Relaxed structures: CoSi

One point defect at a time was put into CoSi: Co vacancy; B interstitial. The perfect cell has 32 atoms. Its lattice was held, and the atoms relaxed.

A neutral B interstitial in CoSi (P213), 32-atom cell, spin-polarized, relaxed in PBEsol (VASP):
{"group": "R3", "cell": {"a": 12.407, "c": 7.598}, "sites": [["B", "3a", 0, 0, 0.4521], ["Co", "3a", 0, 0, 0.1762], ["Co", "9b", 0.0444, 0.7027, 0.9506], ["Co", "9b", 0.0496, 0.1996, 0.9529], ["Co", "9b", 0.1314, 0.0173, 0.6166], ["Co", "9b", 0.1489, 0.4499, 0.952], ["Co", "9b", 0.1681, 0.3397, 0.4833], ["Si", "3a", 0, 0, 0.8547], ["Si", "9b", 0.0199, 0.386, 0.388], ["Si", "9b", 0.0256, 0.8646, 0.3773], ["Si", "9b", 0.0351, 0.8153, 0.7207], ["Si", "9b", 0.1664, 0.3354, 0.1761], ["Si", "9b", 0.1901, 0.7195, 0.7219]]}
